Relaxed structures: HfSeTe

In a sheet of HfSeTe, one Se atom in 12 was replaced by P or S. All runs used one cell of 36 atoms, in which the atoms and the in-plane lattice relaxed.

P substituting for Se in a sheet of HfSeTe, 1 in 12, relaxed in PBEsol (VASP):
36
Lattice="0 13.1247 0 -11.3663 -6.5623 0 0 0 16.3792" pbc="T T F"
Se -9.46 -3.287 6.519
Se -5.671 -3.274 6.532
Se -7.578 0 6.544
Se -3.79 0.013 6.519
Se -9.483 3.274 6.519
Se -5.695 3.288 6.532
Se -1.906 3.276 6.519
Se 0 6.549 6.532
Se -7.576 6.575 6.519
Se -3.789 6.562 6.544
Se -1.884 9.836 6.519
P 0 0 6.616
Hf -7.574 -4.373 7.994
Hf -9.475 -1.119 8.004
Hf -5.66 -1.084 8.004
Hf -1.821 -1.052 7.951
Hf 0 2.103 7.951
Hf -7.597 2.203 8.004
Hf -3.792 2.189 7.994
Hf -1.891 5.444 8.004
Hf -9.545 5.511 7.951
Hf -5.706 5.478 8.004
Hf 0 8.746 7.994
Hf -3.769 8.765 8.004
Te -9.462 -5.463 9.87
Te -7.571 -2.187 9.868
Te -3.763 -2.173 9.856
Te -9.475 1.088 9.868
Te -5.686 1.099 9.868
Te -1.905 1.1 9.87
Te 0 4.345 9.856
Te -7.603 4.39 9.856
Te -3.795 4.375 9.868
Te -5.68 7.661 9.868
Te -1.891 7.651 9.868
Te 0 10.925 9.87

S substituting for Se in a sheet of HfSeTe, 1 in 12, relaxed in PBEsol (VASP):
36
Lattice="0 13.1274 0 -11.3687 -6.5637 0 0 0 16.3792" pbc="T T F"
Se -9.486 -3.298 6.52
Se -5.684 -3.282 6.512
Se -7.579 0 6.515
Se -3.77 -0.003 6.52
Se -9.482 3.3 6.52
Se -5.685 3.282 6.512
Se -1.883 3.266 6.52
Se -7.599 6.561 6.52
Se -3.79 6.564 6.515
Se 0 6.563 6.512
Se -1.887 9.864 6.52
S 0 0 6.723
Hf -7.577 -4.375 7.994
Hf -9.475 -1.101 7.989
Hf -5.677 -1.091 7.989
Hf -1.867 -1.078 8.009
Hf -7.585 2.193 7.989
Hf -3.792 2.189 7.994
Hf 0 2.156 8.009
Hf -9.501 5.486 8.009
Hf -5.691 5.473 7.989
Hf -1.894 5.462 7.989
Hf 0 8.749 7.994
Hf -3.784 8.756 7.989
Te -9.46 -5.462 9.878
Te -7.575 -2.185 9.851
Te -3.786 -2.186 9.854
Te -9.473 1.089 9.851
Te -5.689 1.096 9.851
Te -1.908 1.102 9.878
Te -7.582 4.378 9.854
Te -3.793 4.379 9.851
Te 0 4.372 9.854
Te -5.68 7.659 9.851
Te -1.896 7.653 9.851
Te 0 10.924 9.878
